Relaxed structures: Ba2Au

Films of Ba2Au with (100) faces were cut to different thicknesses. Each has the bulk's composition, and bare surfaces. The in-plane lattice was held at the bulk's, and all atoms relaxed.

Ba2Au (I4/mcm), relaxed in PBEsol:
{"group": "I4/mcm", "cell": {"a": 7.837, "c": 7.505}, "sites": [["Au", "4a", 0, 0, 0.25], ["Ba", "8h", 0.1948, 0.3052, 0.5]]}

Ba2Au (I4/mcm), relaxed in r2SCAN+rVV10:
{"group": "I4/mcm", "cell": {"a": 7.896, "c": 7.668}, "sites": [["Au", "4a", 0, 0, 0.25], ["Ba", "8h", 0.2019, 0.2981, 0.5]]}

The (100) surface of Ba2Au (I4/mcm), 3.9 Å film, relaxed in r2SCAN:
6
Lattice="7.9702 0 0 0 7.7604 0 0 0 16.0537" pbc="T T F"
Ba 6.037 0 6.709
Ba 1.933 3.88 6.709
Au 3.985 1.94 8.027
Au 3.985 5.82 8.027
Ba 1.933 0 9.345
Ba 6.037 3.88 9.345

The (100) surface of Ba2Au (I4/mcm), 3.9 Å film, relaxed in PBEsol:
6
Lattice="7.8369 0 0 0 7.5052 0 0 0 16.0537" pbc="T T F"
Ba 5.961 0 6.718
Ba 1.876 3.753 6.718
Au 3.918 1.876 8.027
Au 3.918 5.629 8.027
Ba 1.876 0 9.336
Ba 5.961 3.753 9.336

The (100) surface of Ba2Au (I4/mcm), 3.9 Å film, relaxed in r2SCAN+rVV10:
6
Lattice="7.8955 0 0 0 7.6682 0 0 0 16.0537" pbc="T T F"
Ba 5.989 0 6.678
Ba 1.907 3.834 6.678
Au 3.948 1.917 8.027
Au 3.948 5.751 8.027
Ba 1.907 0 9.376
Ba 5.989 3.834 9.376

The (100) surface of Ba2Au (I4/mcm), 7.8 Å film, relaxed in r2SCAN:
12
Lattice="7.9702 0 0 0 7.7604 0 0 0 19.9721" pbc="T T F"
Ba 5.342 0 6.521
Ba 2.628 3.88 6.521
Au 3.985 1.94 8.661
Au 3.985 5.82 8.661
Ba 1.397 0 8.955
Ba 6.573 3.88 8.955
Ba 5.382 0 11.017
Ba 2.588 3.88 11.017
Au 0 1.94 11.311
Au 0 5.82 11.311
Ba 1.357 0 13.451
Ba 6.613 3.88 13.451

The (100) surface of Ba2Au (I4/mcm), 7.8 Å film, relaxed in PBEsol:
12
Lattice="7.8369 0 0 0 7.5052 0 0 0 19.9721" pbc="T T F"
Ba 5.266 0 6.577
Ba 2.571 3.753 6.577
Au 3.918 1.876 8.683
Au 3.918 5.629 8.683
Ba 1.348 0 8.956
Ba 6.489 3.753 8.956
Ba 5.267 0 11.016
Ba 2.57 3.753 11.016
Au 0 1.876 11.289
Au 0 5.629 11.289
Ba 1.347 0 13.395
Ba 6.489 3.753 13.395

The (100) surface of Ba2Au (I4/mcm), 7.8 Å film, relaxed in r2SCAN+rVV10:
12
Lattice="7.8955 0 0 0 7.6682 0 0 0 19.9721" pbc="T T F"
Ba 5.313 0 6.521
Ba 2.583 3.834 6.521
Au 3.948 1.917 8.664
Au 3.948 5.751 8.664
Ba 1.37 0 8.953
Ba 6.525 3.834 8.953
Ba 5.318 0 11.019
Ba 2.578 3.834 11.019
Au 0 1.917 11.308
Au 0 5.751 11.308
Ba 1.365 0 13.451
Ba 6.53 3.834 13.451

The (100) surface of Ba2Au (I4/mcm), 11.8 Å film, relaxed in r2SCAN:
18
Lattice="7.9702 0 0 0 7.7604 0 0 0 23.8904" pbc="T T F"
Ba 5.338 0 6.413
Ba 2.632 3.88 6.413
Au 3.985 1.94 8.579
Au 3.985 5.82 8.579
Ba 1.425 0 8.954
Ba 6.545 3.88 8.954
Ba 5.63 0 10.704
Ba 2.34 3.88 10.704
Au 0 1.94 11.945
Au 0 5.82 11.945
Ba 2.34 0 13.186
Ba 5.63 3.88 13.186
Ba 6.545 0 14.936
Ba 1.425 3.88 14.936
Au 3.985 1.94 15.311
Au 3.985 5.82 15.311
Ba 2.632 0 17.478
Ba 5.338 3.88 17.478

The (100) surface of Ba2Au (I4/mcm), 11.8 Å film, relaxed in PBEsol:
18
Lattice="7.8369 0 0 0 7.5052 0 0 0 23.8904" pbc="T T F"
Ba 5.276 0 6.514
Ba 2.561 3.753 6.514
Au 3.918 1.876 8.635
Au 3.918 5.629 8.635
Ba 1.357 0 9.02
Ba 6.48 3.753 9.02
Ba 5.513 0 10.744
Ba 2.324 3.753 10.744
Au 0 1.876 11.945
Au 0 5.629 11.945
Ba 2.324 0 13.147
Ba 5.513 3.753 13.147
Ba 6.48 0 14.871
Ba 1.357 3.753 14.871
Au 3.918 1.876 15.256
Au 3.918 5.629 15.256
Ba 2.561 0 17.376
Ba 5.276 3.753 17.376

The (100) surface of Ba2Au (I4/mcm), 11.8 Å film, relaxed in r2SCAN+rVV10:
18
Lattice="7.8955 0 0 0 7.6682 0 0 0 23.8904" pbc="T T F"
Ba 5.312 0 6.441
Ba 2.583 3.834 6.441
Au 3.948 1.917 8.607
Au 3.948 5.751 8.607
Ba 1.388 0 8.993
Ba 6.507 3.834 8.993
Ba 5.563 0 10.727
Ba 2.333 3.834 10.727
Au 0 1.917 11.945
Au 0 5.751 11.945
Ba 2.333 0 13.164
Ba 5.563 3.834 13.164
Ba 6.507 0 14.897
Ba 1.388 3.834 14.897
Au 3.948 1.917 15.283
Au 3.948 5.751 15.283
Ba 2.583 0 17.449
Ba 5.312 3.834 17.449

The (100) surface of Ba2Au (I4/mcm), 15.7 Å film, relaxed in r2SCAN:
24
Lattice="7.9702 0 0 0 7.7604 0 0 0 27.8088" pbc="T T F"
Ba 5.379 0 6.265
Ba 2.591 3.88 6.265
Au 3.985 1.94 8.389
Au 3.985 5.82 8.389
Ba 1.427 0 8.918
Ba 6.543 3.88 8.918
Ba 5.571 0 10.527
Ba 2.399 3.88 10.527
Au 0 1.94 11.891
Au 0 5.82 11.891
Ba 2.328 0 13.299
Ba 5.643 3.88 13.299
Ba 6.313 0 14.509
Ba 1.657 3.88 14.509
Au 3.985 1.94 15.918
Au 3.985 5.82 15.918
Ba 1.586 0 17.282
Ba 6.384 3.88 17.282
Ba 5.412 0 18.891
Ba 2.558 3.88 18.891
Au 0 1.94 19.419
Au 0 5.82 19.419
Ba 1.394 0 21.544
Ba 6.576 3.88 21.544

The (100) surface of Ba2Au (I4/mcm), 15.7 Å film, relaxed in PBEsol:
24
Lattice="7.8369 0 0 0 7.5052 0 0 0 27.8088" pbc="T T F"
Ba 5.326 0 6.42
Ba 2.511 3.753 6.42
Au 3.918 1.876 8.498
Au 3.918 5.629 8.498
Ba 1.366 0 9.031
Ba 6.47 3.753 9.031
Ba 5.465 0 10.616
Ba 2.372 3.753 10.616
Au 0 1.876 11.954
Au 0 5.629 11.954
Ba 2.359 0 13.297
Ba 5.478 3.753 13.297
Ba 6.277 0 14.511
Ba 1.56 3.753 14.511
Au 3.918 1.876 15.855
Au 3.918 5.629 15.855
Ba 1.547 0 17.192
Ba 6.29 3.753 17.192
Ba 5.285 0 18.777
Ba 2.552 3.753 18.777
Au 0 1.876 19.311
Au 0 5.629 19.311
Ba 1.407 0 21.389
Ba 6.429 3.753 21.389

The (100) surface of Ba2Au (I4/mcm), 15.7 Å film, relaxed in r2SCAN+rVV10:
24
Lattice="7.8955 0 0 0 7.6682 0 0 0 27.8088" pbc="T T F"
Ba 5.364 0 6.319
Ba 2.531 3.834 6.319
Au 3.948 1.917 8.436
Au 3.948 5.751 8.436
Ba 1.391 0 9
Ba 6.504 3.834 9
Ba 5.497 0 10.573
Ba 2.399 3.834 10.573
Au 0 1.917 11.897
Au 0 5.751 11.897
Ba 2.319 0 13.329
Ba 5.577 3.834 13.329
Ba 6.266 0 14.48
Ba 1.629 3.834 14.48
Au 3.948 1.917 15.912
Au 3.948 5.751 15.912
Ba 1.549 0 17.235
Ba 6.347 3.834 17.235
Ba 5.339 0 18.808
Ba 2.556 3.834 18.808
Au 0 1.917 19.373
Au 0 5.751 19.373
Ba 1.416 0 21.49
Ba 6.479 3.834 21.49
